TaNbTi6Si8 (Fmmm)

This crystal was derived from NbTi3Si4 (Pmm2; itself made from TiSi by substitution) by replacing 50% of the Nb by Ta in an ordered pattern.

GPAW relaxed the cell in PBE, with GPAW's PBE PAW data sets, plane waves to 550 eV, Gaussian smearing of 0.1 eV. That geometry also served for r2SCAN (Quantum ESPRESSO). A copy was also relaxed with the machine-learned potential PET-OMat-S.

Computing times, on virtual CPUs of a shared server
Method | k-points | One run
PBE (GPAW) | 6×6×6 | 10 min on 8 CPUs
r2SCAN (Quantum ESPRESSO) | 6×6×6 | not given
PET-OMat-S | n/a | under 1 s on 1 CPU
One run is the wall time to compute the 16-atom cell from scratch, at fixed geometry with those k-points, plus any analysis of its bands, orbitals and charges, which differs between methods.

The density of states is a broadened average over interpolated bands, and can be 20% or more from the value at the Fermi level itself.

Property | PBE | PET-OMat-S | r2SCAN
Formation energy (eV/atom) | −0.466 | −0.472 | n/a
Volume per atom (Å³) | 15.04 | 15.05 | n/a
Bulk modulus (GPa) | n/a | 139 | n/a
Density of states within 0.4 eV of E_F (states/eV per atom) | 0.61 | n/a | 0.54

It has no band gap in PBE, and the states at the Fermi level are mainly Ti d.

At 0 K, PET-OMat-S finds it unstable, with imaginary vibration at the zone centre (down to 26i cm⁻¹).

The crystal is orthorhombic (Fmmm). Its primitive cell in extended XYZ format, in Å:
16
Lattice="3.5891 0 4.4257 3.5891 0 -4.4257 -3.5891 7.5744 0" pbc="T T T"
Si 0 5.648 2.437
Si 0 5.648 -1.988
Si 3.589 1.927 -1.988
Si 3.589 1.927 2.437
Si 5.384 1.897 0.219
Si 1.795 1.897 0.231
Si -1.795 5.677 0.231
Si 1.795 5.677 0.219
Ti 0 3.787 0.225
Ti 3.589 3.787 0.225
Ti 1.795 3.787 -1.988
Ti 1.795 3.788 2.437
Ti 3.589 0 -4.201
Ti 3.589 0 0.225
Ta 1.795 0 -1.988
Nb 5.384 0 -1.988